Relaxed structures: FeIr7

In FeIr7, one Fe atom in 4 was replaced by Mn, Cu or Pt. All runs used one cell of 32 atoms, in which the atoms and the lattice relaxed.

FeIr7 (I4/mmm), spin-polarized, relaxed in PBEsol:
{"group": "I4/mmm", "cell": {"a": 5.379, "c": 7.61}, "sites": [["Fe", "2a", 0, 0, 0], ["Ir", "2b", 0, 0, 0.5], ["Ir", "4c", 0, 0.5, 0], ["Ir", "8f", 0.25, 0.25, 0.25]]}

Mn substituting for Fe in FeIr7 (I4/mmm), 1 in 4, spin-polarized, relaxed in PBEsol:
{"group": "I4/mmm", "cell": {"a": 7.61, "c": 15.223}, "sites": [["Fe", "2b", 0, 0, 0.5], ["Fe", "4d", 0, 0.5, 0.25], ["Ir", "4c", 0, 0.5, 0], ["Ir", "4e", 0, 0, 0.2501], ["Ir", "8f", 0.25, 0.25, 0.25], ["Ir", "8h", 0.2495, 0.2495, 0], ["Ir", "16n", 0, 0.2498, 0.1251], ["Ir", "16n", 0, 0.25, 0.375], ["Mn", "2a", 0, 0, 0]]}

Cu substituting for Fe in FeIr7 (I4/mmm), 1 in 4, spin-polarized, relaxed in PBEsol:
{"group": "I4/mmm", "cell": {"a": 7.612, "c": 15.227}, "sites": [["Cu", "2a", 0, 0, 0], ["Fe", "2b", 0, 0, 0.5], ["Fe", "4d", 0, 0.5, 0.25], ["Ir", "4c", 0, 0.5, 0], ["Ir", "4e", 0, 0, 0.2493], ["Ir", "8f", 0.25, 0.25, 0.25], ["Ir", "8h", 0.2481, 0.2481, 0.5], ["Ir", "16n", 0, 0.25, 0.3748], ["Ir", "16n", 0, 0.2516, 0.1258]]}

Pt substituting for Fe in FeIr7 (I4/mmm), 1 in 4, spin-polarized, relaxed in PBEsol:
{"group": "I4/mmm", "cell": {"a": 7.626, "c": 15.251}, "sites": [["Fe", "2b", 0, 0, 0.5], ["Fe", "4d", 0, 0.5, 0.25], ["Ir", "4c", 0, 0.5, 0], ["Ir", "4e", 0, 0, 0.2497], ["Ir", "8f", 0.25, 0.25, 0.25], ["Ir", "8h", 0.2464, 0.2464, 0.5], ["Ir", "16n", 0, 0.2499, 0.375], ["Ir", "16n", 0, 0.2529, 0.1269], ["Pt", "2a", 0, 0, 0]]}
